Relaxed structures: RbCl

In RbCl, one Cl atom in 14 (site 2 of 2) was replaced by S, Se or Br. All runs used one cell of 28 atoms, in which the atoms and the lattice relaxed.

RbCl (R3m), relaxed in r2SCAN+D4:
{"group": "R3m", "cell": {"a": 4.539, "c": 24.004}, "sites": [["Cl", "3a", 0, 0, 0.4173], ["Cl", "3a", 0, 0, 0.5854], ["Rb", "3a", 0, 0, 0.0008], ["Rb", "3a", 0, 0, 0.1688]]}

S substituting for Cl (site 2 of 2) in RbCl (R3m), 1 in 14, spin-polarized, relaxed in HSE06:
{"group": "R3", "cell": {"a": 12.258, "c": 23.999}, "sites": [["Cl", "3a", 0, 0, 0.7089], ["Cl", "9b", 0.044, 0.2335, 0.5385], ["Cl", "9b", 0.0477, 0.2375, 0.3694], ["Cl", "9b", 0.1422, 0.7095, 0.8714], ["Cl", "9b", 0.1443, 0.7126, 0.7014], ["Rb", "3a", 0, 0, 0.2864], ["Rb", "3a", 0, 0, 0.4548], ["Rb", "9b", 0.0444, 0.2368, 0.1211], ["Rb", "9b", 0.0492, 0.2435, 0.9515], ["Rb", "9b", 0.1348, 0.7159, 0.4554], ["Rb", "9b", 0.1427, 0.7122, 0.2875], ["S", "3a", 0, 0, 0.8674]]}

S substituting for Cl (site 2 of 2) in RbCl (R3m), 1 in 14, spin-polarized, relaxed in PBEsol:
{"group": "R3", "cell": {"a": 12.052, "c": 23.467}, "sites": [["Cl", "3a", 0, 0, 0.4284], ["Cl", "9b", 0.0409, 0.8079, 0.9378], ["Cl", "9b", 0.0451, 0.8115, 0.1083], ["Cl", "9b", 0.1414, 0.4294, 0.4404], ["Cl", "9b", 0.145, 0.4351, 0.2705], ["Rb", "3a", 0, 0, 0.6885], ["Rb", "3a", 0, 0, 0.8563], ["Rb", "9b", 0.0461, 0.8098, 0.521], ["Rb", "9b", 0.0506, 0.7982, 0.3538], ["Rb", "9b", 0.1399, 0.4303, 0.6885], ["Rb", "9b", 0.1417, 0.4265, 0.8596], ["S", "3a", 0, 0, 0.2812]]}

S substituting for Cl (site 2 of 2) in RbCl (R3m), 1 in 14, spin-polarized, relaxed in r2SCAN:
{"group": "R3", "cell": {"a": 12.16, "c": 23.861}, "sites": [["Cl", "3a", 0, 0, 0.433], ["Cl", "9b", 0.042, 0.8084, 0.9379], ["Cl", "9b", 0.0455, 0.8113, 0.1081], ["Cl", "9b", 0.143, 0.4292, 0.4402], ["Cl", "9b", 0.1441, 0.4337, 0.271], ["Rb", "3a", 0, 0, 0.6885], ["Rb", "3a", 0, 0, 0.8562], ["Rb", "9b", 0.0455, 0.8096, 0.5216], ["Rb", "9b", 0.0494, 0.8002, 0.3544], ["Rb", "9b", 0.1395, 0.4239, 0.8582], ["Rb", "9b", 0.1405, 0.43, 0.6885], ["S", "3a", 0, 0, 0.2766]]}

S substituting for Cl (site 2 of 2) in RbCl (R3m), 1 in 14, spin-polarized, relaxed in r2SCAN+D4:
{"group": "R3", "cell": {"a": 12.106, "c": 23.796}, "sites": [["Cl", "3a", 0, 0, 0.0044], ["Cl", "9b", 0.0419, 0.8083, 0.5093], ["Cl", "9b", 0.0455, 0.8113, 0.6795], ["Cl", "9b", 0.1429, 0.4292, 0.0116], ["Cl", "9b", 0.1441, 0.4337, 0.8425], ["Rb", "3a", 0, 0, 0.26], ["Rb", "3a", 0, 0, 0.4276], ["Rb", "9b", 0.0455, 0.8097, 0.093], ["Rb", "9b", 0.0495, 0.8, 0.9259], ["Rb", "9b", 0.1397, 0.4241, 0.4296], ["Rb", "9b", 0.1404, 0.43, 0.2599], ["S", "3a", 0, 0, 0.8481]]}

Se substituting for Cl (site 2 of 2) in RbCl (R3m), 1 in 14, spin-polarized, relaxed in HSE06:
{"group": "R3", "cell": {"a": 12.299, "c": 24.036}, "sites": [["Cl", "3a", 0, 0, 0.4333], ["Cl", "9b", 0.041, 0.8086, 0.938], ["Cl", "9b", 0.0451, 0.8113, 0.1083], ["Cl", "9b", 0.1438, 0.4345, 0.2708], ["Cl", "9b", 0.1449, 0.4302, 0.4401], ["Rb", "3a", 0, 0, 0.6878], ["Rb", "3a", 0, 0, 0.8566], ["Rb", "9b", 0.0444, 0.8088, 0.522], ["Rb", "9b", 0.05, 0.7965, 0.3551], ["Rb", "9b", 0.1361, 0.4192, 0.8573], ["Rb", "9b", 0.1398, 0.4305, 0.6882], ["Se", "3a", 0, 0, 0.2767]]}

Se substituting for Cl (site 2 of 2) in RbCl (R3m), 1 in 14, spin-polarized, relaxed in PBEsol:
{"group": "R3", "cell": {"a": 12.092, "c": 23.492}, "sites": [["Cl", "3a", 0, 0, 0.4264], ["Cl", "9b", 0.0388, 0.8074, 0.9377], ["Cl", "9b", 0.0441, 0.8118, 0.1086], ["Cl", "9b", 0.1424, 0.4306, 0.4404], ["Cl", "9b", 0.1454, 0.4367, 0.2702], ["Rb", "3a", 0, 0, 0.6882], ["Rb", "3a", 0, 0, 0.8564], ["Rb", "9b", 0.0452, 0.8093, 0.5208], ["Rb", "9b", 0.0517, 0.7922, 0.3548], ["Rb", "9b", 0.1383, 0.4309, 0.6883], ["Rb", "9b", 0.1394, 0.4234, 0.8591], ["Se", "3a", 0, 0, 0.2835]]}

Se substituting for Cl (site 2 of 2) in RbCl (R3m), 1 in 14, spin-polarized, relaxed in r2SCAN:
{"group": "R3", "cell": {"a": 12.201, "c": 23.894}, "sites": [["Cl", "3a", 0, 0, 0.711], ["Cl", "9b", 0.0425, 0.2316, 0.5387], ["Cl", "9b", 0.0473, 0.2363, 0.3694], ["Cl", "9b", 0.1415, 0.7068, 0.8717], ["Cl", "9b", 0.1451, 0.7114, 0.7012], ["Rb", "3a", 0, 0, 0.2865], ["Rb", "3a", 0, 0, 0.4547], ["Rb", "9b", 0.042, 0.2361, 0.1212], ["Rb", "9b", 0.0499, 0.2467, 0.952], ["Rb", "9b", 0.1284, 0.7169, 0.4542], ["Rb", "9b", 0.1424, 0.711, 0.288], ["Se", "3a", 0, 0, 0.8649]]}

Se substituting for Cl (site 2 of 2) in RbCl (R3m), 1 in 14, spin-polarized, relaxed in r2SCAN+D4:
{"group": "R3", "cell": {"a": 12.146, "c": 23.826}, "sites": [["Cl", "3a", 0, 0, 0.9967], ["Cl", "9b", 0.0425, 0.2316, 0.8244], ["Cl", "9b", 0.0472, 0.2362, 0.6551], ["Cl", "9b", 0.1413, 0.7067, 0.1575], ["Cl", "9b", 0.1452, 0.7113, 0.9869], ["Rb", "3a", 0, 0, 0.5722], ["Rb", "3a", 0, 0, 0.7403], ["Rb", "9b", 0.0418, 0.2361, 0.4069], ["Rb", "9b", 0.0499, 0.2465, 0.2377], ["Rb", "9b", 0.128, 0.7169, 0.7398], ["Rb", "9b", 0.1425, 0.7111, 0.5739], ["Se", "3a", 0, 0, 0.1505]]}

Br substituting for Cl (site 2 of 2) in RbCl (R3m), 1 in 14, relaxed in HSE06:
{"group": "R3", "cell": {"a": 12.209, "c": 24.269}, "sites": [["Br", "3a", 0, 0, 0.1569], ["Cl", "3a", 0, 0, 0.9879], ["Cl", "9b", 0.0462, 0.2371, 0.8236], ["Cl", "9b", 0.0488, 0.2369, 0.6555], ["Cl", "9b", 0.1428, 0.7129, 0.157], ["Cl", "9b", 0.1432, 0.7136, 0.9886], ["Rb", "3a", 0, 0, 0.5718], ["Rb", "3a", 0, 0, 0.7409], ["Rb", "9b", 0.0461, 0.2375, 0.4075], ["Rb", "9b", 0.0488, 0.2438, 0.2402], ["Rb", "9b", 0.1384, 0.715, 0.7388], ["Rb", "9b", 0.1418, 0.7125, 0.5716]]}

Br substituting for Cl (site 2 of 2) in RbCl (R3m), 1 in 14, relaxed in PBEsol:
{"group": "R3", "cell": {"a": 11.983, "c": 23.849}, "sites": [["Br", "3a", 0, 0, 0.8432], ["Cl", "3a", 0, 0, 0.0117], ["Cl", "9b", 0.0463, 0.8094, 0.5099], ["Cl", "9b", 0.0469, 0.8101, 0.678], ["Cl", "9b", 0.1424, 0.4294, 0.8432], ["Cl", "9b", 0.1455, 0.43, 0.011], ["Rb", "3a", 0, 0, 0.2591], ["Rb", "3a", 0, 0, 0.4282], ["Rb", "9b", 0.0459, 0.8085, 0.0949], ["Rb", "9b", 0.0482, 0.8049, 0.9279], ["Rb", "9b", 0.1383, 0.4227, 0.4264], ["Rb", "9b", 0.1419, 0.429, 0.2594]]}

Br substituting for Cl (site 2 of 2) in RbCl (R3m), 1 in 14, relaxed in r2SCAN:
{"group": "R3", "cell": {"a": 12.104, "c": 24.162}, "sites": [["Br", "3a", 0, 0, 0.1571], ["Cl", "3a", 0, 0, 0.9883], ["Cl", "9b", 0.0463, 0.2372, 0.8236], ["Cl", "9b", 0.049, 0.2366, 0.6556], ["Cl", "9b", 0.1428, 0.7129, 0.1568], ["Cl", "9b", 0.1435, 0.7136, 0.9885], ["Rb", "3a", 0, 0, 0.5719], ["Rb", "3a", 0, 0, 0.7408], ["Rb", "9b", 0.0462, 0.2377, 0.4071], ["Rb", "9b", 0.049, 0.2442, 0.2404], ["Rb", "9b", 0.1381, 0.7148, 0.7387], ["Rb", "9b", 0.1418, 0.7126, 0.5719]]}

Br substituting for Cl (site 2 of 2) in RbCl (R3m), 1 in 14, relaxed in r2SCAN+D4:
{"group": "R3", "cell": {"a": 12.049, "c": 24.1}, "sites": [["Br", "3a", 0, 0, 0.1571], ["Cl", "3a", 0, 0, 0.9883], ["Cl", "9b", 0.0463, 0.2373, 0.8236], ["Cl", "9b", 0.049, 0.2366, 0.6556], ["Cl", "9b", 0.1427, 0.7129, 0.1568], ["Cl", "9b", 0.1435, 0.7136, 0.9885], ["Rb", "3a", 0, 0, 0.5719], ["Rb", "3a", 0, 0, 0.7408], ["Rb", "9b", 0.0462, 0.2377, 0.4071], ["Rb", "9b", 0.049, 0.2443, 0.2404], ["Rb", "9b", 0.1381, 0.7148, 0.7387], ["Rb", "9b", 0.1418, 0.7126, 0.572]]}
